Relaxed structures: CO2

In CO2, every O atom was replaced by S, Se or Te. Each began in the structure of CO2, and the atoms and the lattice relaxed within its symmetry.

CO2 (Pbcn), relaxed in HSE06+D3 (VASP) (doubtful: two programs disagree under rVV10):
{"group": "Pbcn", "cell": {"a": 4.875, "b": 6.435, "c": 5.962}, "sites": [["C", "4c", 0, 0.3489, 0.75], ["O", "8d", 0.198, 0.3497, 0.8586]]}

CTe2 (Pbcn), relaxed in HSE06+D3 (VASP):
{"group": "Pbcn", "cell": {"a": 6.625, "b": 8.572, "c": 8.158}, "sites": [["C", "4c", 0, 0.3514, 0.75], ["Te", "8d", 0.2371, 0.3472, 0.88]]}
